Relaxed structures: GeSi2

A uniaxial stress strained GeSi2 along [100]. Positive strain is tensile. Indices refer to the conventional cell of the ordered crystal (Cm). On the hexagonal axes of the simpler crystal in which Si and Ge aren't told apart, [100] is of the type <10-12>. The atoms and the rest of the lattice relaxed, so that the only stress is the imposed one.

GeSi2 (Cm), -2% uniaxial strain along [100], relaxed in PBEsol (GPAW):
{"group": "Cm", "cell": {"a": 14.192, "b": 3.902, "c": 9.353, "beta": 106.01}, "sites": [["Ge", "2a", 0.1314, 0, 0.2028], ["Ge", "2a", 0.2438, 0.5, 0.9248], ["Ge", "2a", 0.2977, 0.5, 0.5371], ["Ge", "2a", 0.4245, 0.5, 0.4056], ["Si", "2a", 0.0328, 0.5, 0.1275], ["Si", "2a", 0.0772, 0, 0.5945], ["Si", "2a", 0.0883, 0.5, 0.7407], ["Si", "2a", 0.1989, 0, 0.4681], ["Si", "2a", 0.2579, 0, 0.0777], ["Si", "2a", 0.3711, 0.5, 0.8006], ["Si", "2a", 0.4104, 0, 0.2529], ["Si", "2a", 0.466, 0, 0.8678]]}

GeSi2 (Cm), -1% uniaxial strain along [100], relaxed in PBEsol (GPAW):
{"group": "Cm", "cell": {"a": 14.337, "b": 3.896, "c": 9.323, "beta": 106.01}, "sites": [["Ge", "2a", 0.1314, 0, 0.2023], ["Ge", "2a", 0.2438, 0.5, 0.9243], ["Ge", "2a", 0.2976, 0.5, 0.5367], ["Ge", "2a", 0.4246, 0.5, 0.4063], ["Si", "2a", 0.0328, 0.5, 0.1278], ["Si", "2a", 0.0771, 0, 0.594], ["Si", "2a", 0.0885, 0.5, 0.7414], ["Si", "2a", 0.1989, 0, 0.4684], ["Si", "2a", 0.258, 0, 0.0783], ["Si", "2a", 0.3711, 0.5, 0.8008], ["Si", "2a", 0.4103, 0, 0.2524], ["Si", "2a", 0.466, 0, 0.8674]]}

GeSi2 (Cm), +1% uniaxial strain along [100], relaxed in PBEsol (GPAW):
{"group": "Cm", "cell": {"a": 14.627, "b": 3.885, "c": 9.264, "beta": 106.03}, "sites": [["Ge", "2a", 0.1313, 0, 0.2014], ["Ge", "2a", 0.2438, 0.5, 0.9233], ["Ge", "2a", 0.2975, 0.5, 0.5359], ["Ge", "2a", 0.4247, 0.5, 0.4075], ["Si", "2a", 0.0327, 0.5, 0.1284], ["Si", "2a", 0.077, 0, 0.5931], ["Si", "2a", 0.0888, 0.5, 0.7425], ["Si", "2a", 0.1988, 0, 0.469], ["Si", "2a", 0.2583, 0, 0.0794], ["Si", "2a", 0.371, 0.5, 0.8014], ["Si", "2a", 0.4101, 0, 0.2514], ["Si", "2a", 0.466, 0, 0.8666]]}

GeSi2 (Cm), +2% uniaxial strain along [100], relaxed in PBEsol (GPAW):
{"group": "Cm", "cell": {"a": 14.772, "b": 3.88, "c": 9.236, "beta": 106.06}, "sites": [["Ge", "2a", 0.1313, 0, 0.2009], ["Ge", "2a", 0.2438, 0.5, 0.9229], ["Ge", "2a", 0.2974, 0.5, 0.5355], ["Ge", "2a", 0.4248, 0.5, 0.4081], ["Si", "2a", 0.0326, 0.5, 0.1287], ["Si", "2a", 0.077, 0, 0.5927], ["Si", "2a", 0.0889, 0.5, 0.7431], ["Si", "2a", 0.1988, 0, 0.4694], ["Si", "2a", 0.2584, 0, 0.08], ["Si", "2a", 0.371, 0.5, 0.8017], ["Si", "2a", 0.41, 0, 0.2509], ["Si", "2a", 0.466, 0, 0.8662]]}

GeSi2 (Cm), +2% uniaxial strain along [100], other dimensions held, relaxed in PBEsol (GPAW):
{"group": "Cm", "cell": {"a": 14.772, "b": 3.889, "c": 9.308, "beta": 106.3}, "sites": [["Ge", "2a", 0.1314, 0, 0.2012], ["Ge", "2a", 0.2439, 0.5, 0.9231], ["Ge", "2a", 0.2976, 0.5, 0.5357], ["Ge", "2a", 0.4247, 0.5, 0.4078], ["Si", "2a", 0.0325, 0.5, 0.1285], ["Si", "2a", 0.0771, 0, 0.5928], ["Si", "2a", 0.0888, 0.5, 0.7428], ["Si", "2a", 0.1987, 0, 0.4692], ["Si", "2a", 0.2583, 0, 0.0797], ["Si", "2a", 0.3709, 0.5, 0.8015], ["Si", "2a", 0.4101, 0, 0.2511], ["Si", "2a", 0.4661, 0, 0.8665]]}
